Relaxed structures: W2Mo2Se7Te

In W2Mo2Se7Te, every Mo atom was replaced by Ti, Zr, Sn or Ta. Each began in the structure of W2Mo2Se7Te, and the atoms and the lattice relaxed within its symmetry.

W2Mo2Se7Te (P3m1), relaxed in rev-vdW-DF2 (VASP):
{"group": "P3m1", "cell": {"a": 3.331, "c": 26.357}, "sites": [["Mo", "1a", 0, 0, 0.1227], ["Mo", "1a", 0, 0, 0.6294], ["Se", "1a", 0, 0, 0.3054], ["Se", "1a", 0, 0, 0.8124], ["Se", "1a", 0, 0, 0.9397], ["Se", "1b", "1/3", "2/3", 0.0595], ["Se", "1b", "1/3", "2/3", 0.186], ["Se", "1b", "1/3", "2/3", 0.5662], ["Se", "1b", "1/3", "2/3", 0.6927], ["Te", "1a", 0, 0, 0.4414], ["W", "1b", "1/3", "2/3", 0.3686], ["W", "1b", "1/3", "2/3", 0.876]]}

W2Ta2Se7Te (P3m1), relaxed in rev-vdW-DF2 (VASP):
{"group": "P3m1", "cell": {"a": 3.404, "c": 26.171}, "sites": [["Se", "1a", 0, 0, 0.3062], ["Se", "1a", 0, 0, 0.8133], ["Se", "1a", 0, 0, 0.9393], ["Se", "1b", "1/3", "2/3", 0.0583], ["Se", "1b", "1/3", "2/3", 0.188], ["Se", "1b", "1/3", "2/3", 0.5639], ["Se", "1b", "1/3", "2/3", 0.6936], ["Ta", "1a", 0, 0, 0.1232], ["Ta", "1a", 0, 0, 0.6288], ["Te", "1a", 0, 0, 0.4408], ["W", "1b", "1/3", "2/3", 0.3684], ["W", "1b", "1/3", "2/3", 0.8764]]}

W2Zr2Se7Te (P3m1), held on the lattice of W2Mo2Se7Te, relaxed in rev-vdW-DF2 (VASP):
{"group": "P3m1", "cell": {"a": 3.332, "c": 26.352}, "sites": [["Se", "1a", 0, 0, 0.3054], ["Se", "1a", 0, 0, 0.8128], ["Se", "1a", 0, 0, 0.9398], ["Se", "1b", "1/3", "2/3", 0.0542], ["Se", "1b", "1/3", "2/3", 0.1917], ["Se", "1b", "1/3", "2/3", 0.5602], ["Se", "1b", "1/3", "2/3", 0.6977], ["Te", "1a", 0, 0, 0.4412], ["W", "1b", "1/3", "2/3", 0.3683], ["W", "1b", "1/3", "2/3", 0.8764], ["Zr", "1a", 0, 0, 0.123], ["Zr", "1a", 0, 0, 0.6291]]}
